Relaxed structures: W2S3Se

In W2S3Se, one W atom in 8 (next to 4 S and 2 Se) was replaced by Cr, Fe or Bi. All runs used one cell of 24 atoms, in which the atoms and the lattice relaxed.

Cr substituting for W (next to 4 S and 2 Se) in W2S3Se (C2/m), 1 in 8, relaxed in PBE+D3(BJ) (doubtful):
24
Lattice="-1.165 -3.1722 5.3658 -1.164 3.1722 5.366 -11.4858 1.5841 -5.1887" pbc="T T T"
S -10.472 1.584 -3.102
W -9.318 1.585 -0.991
S -11.033 0.001 -0.409
S -11.031 3.17 -0.408
Se -4.785 1.541 -0.075
Se -7.828 -0.002 0.289
Cr -3.344 -0.001 1.171
W -9.908 -0.001 1.72
W -9.905 3.171 1.72
S -11.639 1.586 2.261
S -5.195 -0.001 2.571
S -5.245 3.172 2.614
S -8.562 -1.587 2.931
S -8.564 1.584 2.932
S -2.208 -0.001 3.209
W -3.902 -1.585 3.82
W -3.901 1.583 3.82
W -10.485 1.585 4.375
Se -5.949 1.63 5.291
Se -8.987 -0.001 5.652
S -2.844 -1.642 5.971
S -2.844 1.64 5.971
W -4.491 -0.001 6.536
S -3.336 -0.001 8.647

Fe substituting for W (next to 4 S and 2 Se) in W2S3Se (C2/m), 1 in 8, spin-polarized, relaxed in PBE+D3(BJ):
24
Lattice="-1.1718 -3.1806 5.3934 -1.1716 3.1806 5.3934 -11.4627 1.5899 -5.1946" pbc="T T T"
S -10.453 1.59 -3.099
W -9.305 1.591 -0.982
S -11.016 0.003 -0.392
S -11.016 3.178 -0.392
Se -4.775 1.559 -0.081
Se -7.82 -0.001 0.304
Fe -3.352 0 1.209
W -9.899 0 1.746
W -9.899 3.181 1.745
S -11.629 1.591 2.29
S -5.201 0 2.616
S -5.228 3.18 2.629
S -8.558 -1.591 2.96
S -8.561 1.59 2.961
S -2.219 -0.001 3.228
W -3.886 -1.596 3.836
W -3.886 1.595 3.836
W -10.48 1.59 4.411
Se -5.946 1.621 5.312
Se -8.987 0.001 5.695
S -2.871 -1.657 6
S -2.87 1.656 6
W -4.485 0 6.583
S -3.328 0 8.69

Bi substituting for W (next to 4 S and 2 Se) in W2S3Se (C2/m), 1 in 8, spin-polarized, relaxed in PBE+D3(BJ):
24
Lattice="-1.2075 -3.2689 5.5675 -1.2073 3.2691 5.5676 -11.39 1.6339 -5.2705" pbc="T T T"
S -10.393 1.636 -3.102
W -9.279 1.634 -0.939
S -10.956 -0.002 -0.307
S -10.957 3.27 -0.306
Se -7.83 0 0.374
Bi -3.24 0 1.199
W -9.893 0 1.884
W -9.898 3.268 1.886
S -11.596 1.632 2.468
S -5.193 3.269 2.757
S -5.308 0 2.882
S -8.592 -1.636 3.115
S -8.59 1.635 3.114
S -2.174 0 3.597
W -3.931 -1.581 4.007
W -3.931 1.582 4.007
W -10.483 1.634 4.629
Se -6.072 -1.482 5.394
Se -6.072 1.482 5.395
Se -9.044 -0.001 5.947
S -2.719 -1.45 6.098
S -2.719 1.45 6.098
W -4.531 0 6.787
S -3.466 0 8.958
